Relaxed structures: CdCN2

In CdCN2, a fraction x of the Cd atoms was replaced by Zn. Every composition used one cell of 12 atoms with 3 of these sites, and the atoms and the lattice relaxed.

CdCN2 (started in R-3m), relaxed in MS-B86bl (VASP):
{"group": "C2/m", "cell": {"a": 6.271, "b": 3.62, "c": 5.292, "beta": 113.28}, "sites": [["C", "2d", 0, 0.5, 0.5], ["Cd", "2a", 0, 0, 0], ["N", "4i", 0.0848, 0.5, 0.7545]]}

ZnCd2C3N6 (C2/m), relaxed in PBEsol (our DFT code):
{"group": "C2/m", "cell": {"a": 5.933, "b": 10.283, "c": 5.159, "beta": 112.48}, "sites": [["C", "2d", 0, 0.5, 0.5], ["C", "4h", 0, 0.1559, 0.5], ["Cd", "4g", 0, 0.3328, 0], ["N", "4i", 0.1058, 0.5, 0.7576], ["N", "8j", 0.0755, 0.1554, 0.7584], ["Zn", "2a", 0, 0, 0]]}

ZnCd2C3N6 (C2/m), relaxed in r2SCAN+D3(BJ)-ATM (our DFT code):
{"group": "C2/m", "cell": {"a": 5.942, "b": 10.297, "c": 5.17, "beta": 112.48}, "sites": [["C", "2d", 0, 0.5, 0.5], ["C", "4h", 0, 0.1557, 0.5], ["Cd", "4g", 0, 0.3328, 0], ["N", "4i", 0.1057, 0.5, 0.7555], ["N", "8j", 0.0744, 0.1553, 0.7564], ["Zn", "2a", 0, 0, 0]]}

ZnCd2C3N6 (C2/m), relaxed in MS-B86bl (VASP):
{"group": "C2/m", "cell": {"a": 6.086, "b": 10.536, "c": 5.205, "beta": 112.91}, "sites": [["C", "2d", 0, 0.5, 0.5], ["C", "4h", 0, 0.1557, 0.5], ["Cd", "4g", 0, 0.3329, 0], ["N", "4i", 0.1052, 0.5, 0.7567], ["N", "8j", 0.0752, 0.1552, 0.7576], ["Zn", "2a", 0, 0, 0]]}

Zn2CdC3N6 (C2/m), relaxed in PBEsol (our DFT code):
{"group": "C2/m", "cell": {"a": 5.755, "b": 9.973, "c": 5.088, "beta": 112.1}, "sites": [["C", "2d", 0, 0.5, 0.5], ["C", "4h", 0, 0.1769, 0.5], ["Cd", "2a", 0, 0, 0], ["N", "4i", 0.065, 0.5, 0.7603], ["N", "8j", 0.0972, 0.1778, 0.7612], ["Zn", "4g", 0, 0.3338, 0]]}

Zn2CdC3N6 (C2/m), relaxed in MS-B86bl (VASP):
{"group": "C2/m", "cell": {"a": 5.882, "b": 10.197, "c": 5.12, "beta": 112.06}, "sites": [["C", "2d", 0, 0.5, 0.5], ["C", "4h", 0, 0.1772, 0.5], ["Cd", "2a", 0, 0, 0], ["N", "4i", 0.0659, 0.5, 0.7594], ["N", "8j", 0.0974, 0.1781, 0.76], ["Zn", "4g", 0, 0.3335, 0]]}

ZnCN2 (started in C2/m), relaxed in PBEsol (our DFT code):
{"group": "R-3m", "cell": {"a": 3.223, "c": 13.982}, "sites": [["C", "3b", 0, 0, 0.5], ["N", "6c", 0, 0, 0.4119], ["Zn", "3a", 0, 0, 0]]}
